Crystal record: ScAlB2N4 (P1)

ScAlB2N4 was derived from InBN2 (Pmn21; itself made from InN by substitution) by replacing In by Al, then replacing 50% of the Al by Sc in an ordered pattern, then rearranging the Sc and Al atoms into a pattern of space group P1.

The geometry is from PBEsol (Quantum ESPRESSO, 40 Ry cutoff). Single-point runs followed with the hybrid HSEsol (VASP).

Computing times, on virtual CPUs of a shared server
Method | k-points | One run
PBEsol (Quantum ESPRESSO) | 4×4×3 | 2.5 min on 8 CPUs
r2SCAN (VASP) | 4×4×3 | not given
HSEsol (VASP) | 2×2×2 | not given
One run is the wall time to compute the 24-atom cell from scratch, at fixed geometry with those k-points, plus any analysis of its bands, orbitals and charges, which differs between methods.

An atom moved by 1.0 Å as the cell relaxed, so its bonds may not be those that it was built with. The cell's proportions changed by 47% as it relaxed. The HSEsol k-mesh misses a band edge, which was reached by a step of 0.09 eV along the PBEsol bands.

The crystal is triclinic (P1). Its primitive cell in extended XYZ format, in Å:
24
Lattice="0.4715 -3.4332 -4.7007 4.9586 2.4213 -0.0918 1.2027 -6.9012 4.6611" pbc="T T T"
B 3.434 -8.324 0.036
B 2.218 -1.358 0.082
B 2.861 -5.013 0.018
B 3.541 -1.328 -2.27
B 4.018 -4.702 -2.335
B 4.116 -4.767 2.327
N 2.989 -4.967 1.459
N 2.484 -1.356 -3.22
N 2.376 -1.419 1.527
N 3.332 -1.346 -0.84
N 3.972 -4.811 -0.884
N 4.052 -4.763 3.791
N 4.979 -1.226 -2.739
N 4.921 -0.992 1.824
N 5.443 -4.532 1.733
N 1.918 -8.536 -0.264
N 0.8 -1.415 -0.404
N 1.454 -5.253 -0.471
Sc 5.208 -1.047 -0.25
Sc 1.2 -5.091 2.319
Sc 1.846 -8.479 2.152
Al 5.641 -4.534 -0.139
Al 6.194 -7.992 -0.042
Al 1.205 -5.158 -2.375

Band gap (eV): PBEsol gives 2.11, HSEsol gives 3.23
Formation energy (eV/atom): PBEsol gives −1.321
Volume per atom (Å³): PBEsol gives 10.80

In PBEsol the gap is indirect; the valence edge is mainly N p; the conduction edge is mainly B p and Sc d.

At 0 K, the machine-learned potential MACE-MPA-0 finds no imaginary vibration at the zone centre. In PBEsol another ordering, of space group P1, lies 6 meV/atom lower.